Relaxed structures: In4AlN5

A uniaxial stress strained In4AlN5 along [1-100]. Positive strain is tensile. Indices refer to the conventional cell of the ordered crystal (R3m). The atoms and the rest of the lattice relaxed, so that the only stress is the imposed one.

In4AlN5 (R3m), relaxed in optPBE-vdW (VASP):
{"group": "R3m", "cell": {"a": 3.484, "c": 43.041}, "sites": [["Al", "3a", 0, 0, 0.401], ["In", "3a", 0, 0, 0.0039], ["In", "3a", 0, 0, 0.1988], ["In", "3a", 0, 0, 0.6013], ["In", "3a", 0, 0, 0.7965], ["N", "3a", 0, 0, 0.0555], ["N", "3a", 0, 0, 0.2495], ["N", "3a", 0, 0, 0.4446], ["N", "3a", 0, 0, 0.6519], ["N", "3a", 0, 0, 0.847]]}

In4AlN5 (R3m), -1.5% uniaxial strain along [1-100], relaxed in r2SCAN (our DFT code):
{"group": "Cm", "cell": {"a": 5.873, "b": 3.466, "c": 14.317, "beta": 97.18}, "sites": [["Al", "2a", 0.4002, 0, 0.203], ["In", "2a", 0.0053, 0, 0.0118], ["In", "2a", 0.1026, 0.5, 0.8041], ["In", "2a", 0.1999, 0, 0.5969], ["In", "2a", 0.2975, 0.5, 0.3898], ["N", "2a", 0.0552, 0, 0.1659], ["N", "2a", 0.1513, 0.5, 0.9554], ["N", "2a", 0.2487, 0, 0.7482], ["N", "2a", 0.346, 0.5, 0.5409], ["N", "2a", 0.4436, 0, 0.334]]}

In4AlN5 (R3m), -1.5% uniaxial strain along [1-100], relaxed in PBEsol (our DFT code):
{"group": "Cm", "cell": {"a": 5.863, "b": 3.461, "c": 14.281, "beta": 97.18}, "sites": [["Al", "2a", 0.4003, 0, 0.2026], ["In", "2a", 0.0051, 0, 0.0117], ["In", "2a", 0.1025, 0.5, 0.8041], ["In", "2a", 0.1999, 0, 0.5969], ["In", "2a", 0.2977, 0.5, 0.3899], ["N", "2a", 0.055, 0, 0.1658], ["N", "2a", 0.1511, 0.5, 0.9554], ["N", "2a", 0.2486, 0, 0.7483], ["N", "2a", 0.346, 0.5, 0.5411], ["N", "2a", 0.4439, 0, 0.3343]]}

In4AlN5 (R3m), -1.5% uniaxial strain along [1-100], relaxed in HSE06 (our DFT code):
{"group": "Cm", "cell": {"a": 5.861, "b": 3.459, "c": 14.263, "beta": 97.21}, "sites": [["Al", "2a", 0.4003, 0, 0.2031], ["In", "2a", 0.0051, 0, 0.0115], ["In", "2a", 0.1025, 0.5, 0.8039], ["In", "2a", 0.1998, 0, 0.5968], ["In", "2a", 0.2975, 0.5, 0.3898], ["N", "2a", 0.055, 0, 0.1655], ["N", "2a", 0.1512, 0.5, 0.9554], ["N", "2a", 0.2487, 0, 0.7483], ["N", "2a", 0.3461, 0.5, 0.5411], ["N", "2a", 0.4438, 0, 0.3345]]}

In4AlN5 (R3m), -1.5% uniaxial strain along [1-100], relaxed in HISS (our DFT code):
{"group": "Cm", "cell": {"a": 5.823, "b": 3.437, "c": 14.161, "beta": 97.21}, "sites": [["Al", "2a", 0.4003, 0, 0.2033], ["In", "2a", 0.005, 0, 0.0111], ["In", "2a", 0.1024, 0.5, 0.8038], ["In", "2a", 0.1999, 0, 0.5968], ["In", "2a", 0.2976, 0.5, 0.39], ["N", "2a", 0.0548, 0, 0.1649], ["N", "2a", 0.1512, 0.5, 0.9553], ["N", "2a", 0.2487, 0, 0.7484], ["N", "2a", 0.3462, 0.5, 0.5414], ["N", "2a", 0.4439, 0, 0.335]]}

In4AlN5 (R3m), -3% uniaxial strain along [1-100], relaxed in r2SCAN (our DFT code):
{"group": "Cm", "cell": {"a": 5.783, "b": 3.493, "c": 14.315, "beta": 96.27}, "sites": [["Al", "2a", 0.3997, 0, 0.2031], ["In", "2a", 0.0067, 0, 0.0121], ["In", "2a", 0.1038, 0.5, 0.8044], ["In", "2a", 0.2008, 0, 0.5971], ["In", "2a", 0.2984, 0.5, 0.39], ["N", "2a", 0.0548, 0, 0.1658], ["N", "2a", 0.1507, 0.5, 0.9553], ["N", "2a", 0.2478, 0, 0.748], ["N", "2a", 0.3448, 0.5, 0.5407], ["N", "2a", 0.4424, 0, 0.3337]]}

In4AlN5 (R3m), -3% uniaxial strain along [1-100], relaxed in PBEsol (our DFT code):
{"group": "Cm", "cell": {"a": 5.775, "b": 3.488, "c": 14.281, "beta": 96.27}, "sites": [["Al", "2a", 0.3999, 0, 0.2026], ["In", "2a", 0.0064, 0, 0.012], ["In", "2a", 0.1037, 0.5, 0.8043], ["In", "2a", 0.2009, 0, 0.5971], ["In", "2a", 0.2988, 0.5, 0.3901], ["N", "2a", 0.0545, 0, 0.1657], ["N", "2a", 0.1503, 0.5, 0.9552], ["N", "2a", 0.2477, 0, 0.7481], ["N", "2a", 0.3449, 0.5, 0.5408], ["N", "2a", 0.4428, 0, 0.334]]}

In4AlN5 (R3m), -3% uniaxial strain along [1-100], relaxed in HSE06 (our DFT code):
{"group": "Cm", "cell": {"a": 5.772, "b": 3.485, "c": 14.262, "beta": 96.31}, "sites": [["Al", "2a", 0.3998, 0, 0.2032], ["In", "2a", 0.0065, 0, 0.0118], ["In", "2a", 0.1037, 0.5, 0.8042], ["In", "2a", 0.2008, 0, 0.597], ["In", "2a", 0.2985, 0.5, 0.39], ["N", "2a", 0.0547, 0, 0.1654], ["N", "2a", 0.1506, 0.5, 0.9553], ["N", "2a", 0.2478, 0, 0.7481], ["N", "2a", 0.3449, 0.5, 0.5409], ["N", "2a", 0.4427, 0, 0.3343]]}

In4AlN5 (R3m), -3% uniaxial strain along [1-100], relaxed in HISS (our DFT code):
{"group": "Cm", "cell": {"a": 5.734, "b": 3.462, "c": 14.16, "beta": 96.31}, "sites": [["Al", "2a", 0.3998, 0, 0.2034], ["In", "2a", 0.0064, 0, 0.0114], ["In", "2a", 0.1037, 0.5, 0.804], ["In", "2a", 0.2008, 0, 0.597], ["In", "2a", 0.2985, 0.5, 0.3902], ["N", "2a", 0.0546, 0, 0.1647], ["N", "2a", 0.1506, 0.5, 0.9551], ["N", "2a", 0.2479, 0, 0.7482], ["N", "2a", 0.345, 0.5, 0.5412], ["N", "2a", 0.4427, 0, 0.3348]]}

In4AlN5 (R3m), -4.5% uniaxial strain along [1-100], relaxed in r2SCAN (our DFT code):
{"group": "Cm", "cell": {"a": 5.695, "b": 3.522, "c": 14.304, "beta": 95.23}, "sites": [["Al", "2a", 0.3994, 0, 0.2031], ["In", "2a", 0.0083, 0, 0.0123], ["In", "2a", 0.1051, 0.5, 0.8046], ["In", "2a", 0.2017, 0, 0.5972], ["In", "2a", 0.2992, 0.5, 0.3901], ["N", "2a", 0.0544, 0, 0.1657], ["N", "2a", 0.1503, 0.5, 0.9551], ["N", "2a", 0.247, 0, 0.7479], ["N", "2a", 0.3436, 0.5, 0.5405], ["N", "2a", 0.4411, 0, 0.3335]]}

In4AlN5 (R3m), -4.5% uniaxial strain along [1-100], relaxed in PBEsol (our DFT code):
{"group": "Cm", "cell": {"a": 5.686, "b": 3.517, "c": 14.273, "beta": 95.23}, "sites": [["Al", "2a", 0.3997, 0, 0.2027], ["In", "2a", 0.0078, 0, 0.0123], ["In", "2a", 0.105, 0.5, 0.8046], ["In", "2a", 0.2019, 0, 0.5973], ["In", "2a", 0.2999, 0.5, 0.3902], ["N", "2a", 0.0539, 0, 0.1656], ["N", "2a", 0.1497, 0.5, 0.9551], ["N", "2a", 0.2468, 0, 0.7479], ["N", "2a", 0.3437, 0.5, 0.5407], ["N", "2a", 0.4417, 0, 0.3338]]}

In4AlN5 (R3m), -4.5% uniaxial strain along [1-100], relaxed in optPBE-vdW (VASP):
{"group": "Cm", "cell": {"a": 5.764, "b": 3.562, "c": 14.488, "beta": 95.37}, "sites": [["Al", "2a", 0.3991, 0, 0.2031], ["In", "2a", 0.0084, 0, 0.0125], ["In", "2a", 0.1051, 0.5, 0.8046], ["In", "2a", 0.2017, 0, 0.5971], ["In", "2a", 0.2993, 0.5, 0.3899], ["N", "2a", 0.0545, 0, 0.1662], ["N", "2a", 0.1502, 0.5, 0.9552], ["N", "2a", 0.247, 0, 0.7478], ["N", "2a", 0.3435, 0.5, 0.5404], ["N", "2a", 0.4412, 0, 0.333]]}

In4AlN5 (R3m), -4.5% uniaxial strain along [1-100], relaxed in HSE06 (our DFT code):
{"group": "Cm", "cell": {"a": 5.684, "b": 3.514, "c": 14.252, "beta": 95.29}, "sites": [["Al", "2a", 0.3995, 0, 0.2033], ["In", "2a", 0.0079, 0, 0.012], ["In", "2a", 0.1049, 0.5, 0.8044], ["In", "2a", 0.2017, 0, 0.5971], ["In", "2a", 0.2994, 0.5, 0.3901], ["N", "2a", 0.0543, 0, 0.1653], ["N", "2a", 0.15, 0.5, 0.9551], ["N", "2a", 0.247, 0, 0.748], ["N", "2a", 0.3437, 0.5, 0.5407], ["N", "2a", 0.4414, 0, 0.334]]}

In4AlN5 (R3m), -4.5% uniaxial strain along [1-100], relaxed in HISS (our DFT code):
{"group": "Cm", "cell": {"a": 5.647, "b": 3.491, "c": 14.15, "beta": 95.29}, "sites": [["Al", "2a", 0.3995, 0, 0.2034], ["In", "2a", 0.0079, 0, 0.0116], ["In", "2a", 0.1049, 0.5, 0.8042], ["In", "2a", 0.2017, 0, 0.5972], ["In", "2a", 0.2994, 0.5, 0.3903], ["N", "2a", 0.0542, 0, 0.1646], ["N", "2a", 0.15, 0.5, 0.955], ["N", "2a", 0.247, 0, 0.748], ["N", "2a", 0.3438, 0.5, 0.541], ["N", "2a", 0.4415, 0, 0.3345]]}

In4AlN5 (R3m), -4.5% uniaxial strain along [1-100], other dimensions held, relaxed in r2SCAN (our DFT code):
{"group": "Cm", "cell": {"a": 5.694, "b": 3.442, "c": 14.298, "beta": 97.63}, "sites": [["Al", "2a", 0.3982, 0, 0.2029], ["In", "2a", 0.0056, 0, 0.013], ["In", "2a", 0.1056, 0.5, 0.8051], ["In", "2a", 0.2049, 0, 0.5976], ["In", "2a", 0.3047, 0.5, 0.3904], ["N", "2a", 0.0508, 0, 0.1657], ["N", "2a", 0.1455, 0.5, 0.9549], ["N", "2a", 0.2454, 0, 0.7475], ["N", "2a", 0.3447, 0.5, 0.54], ["N", "2a", 0.4446, 0, 0.3329]]}

In4AlN5 (R3m), -4.5% uniaxial strain along [1-100], other dimensions held, relaxed in PBEsol (our DFT code):
{"group": "Cm", "cell": {"a": 5.685, "b": 3.437, "c": 14.262, "beta": 97.64}, "sites": [["Al", "2a", 0.3983, 0, 0.2024], ["In", "2a", 0.0056, 0, 0.0129], ["In", "2a", 0.1057, 0.5, 0.8051], ["In", "2a", 0.2051, 0, 0.5977], ["In", "2a", 0.3047, 0.5, 0.3905], ["N", "2a", 0.0504, 0, 0.1656], ["N", "2a", 0.1454, 0.5, 0.9549], ["N", "2a", 0.2454, 0, 0.7475], ["N", "2a", 0.3448, 0.5, 0.5402], ["N", "2a", 0.4447, 0, 0.3332]]}

In4AlN5 (R3m), -4.5% uniaxial strain along [1-100], other dimensions held, relaxed in HSE06 (our DFT code):
{"group": "Cm", "cell": {"a": 5.683, "b": 3.435, "c": 14.245, "beta": 97.64}, "sites": [["Al", "2a", 0.3983, 0, 0.203], ["In", "2a", 0.0058, 0, 0.0126], ["In", "2a", 0.1055, 0.5, 0.8049], ["In", "2a", 0.2047, 0, 0.5975], ["In", "2a", 0.3042, 0.5, 0.3904], ["N", "2a", 0.0508, 0, 0.1653], ["N", "2a", 0.146, 0.5, 0.9549], ["N", "2a", 0.2456, 0, 0.7476], ["N", "2a", 0.3447, 0.5, 0.5403], ["N", "2a", 0.4444, 0, 0.3335]]}

In4AlN5 (R3m), -4.5% uniaxial strain along [1-100], other dimensions held, relaxed in HISS (our DFT code):
{"group": "Cm", "cell": {"a": 5.645, "b": 3.413, "c": 14.145, "beta": 97.65}, "sites": [["Al", "2a", 0.3984, 0, 0.2032], ["In", "2a", 0.0059, 0, 0.0123], ["In", "2a", 0.1055, 0.5, 0.8047], ["In", "2a", 0.2046, 0, 0.5976], ["In", "2a", 0.304, 0.5, 0.3906], ["N", "2a", 0.0508, 0, 0.1647], ["N", "2a", 0.1462, 0.5, 0.9548], ["N", "2a", 0.2456, 0, 0.7477], ["N", "2a", 0.3447, 0.5, 0.5405], ["N", "2a", 0.4444, 0, 0.334]]}
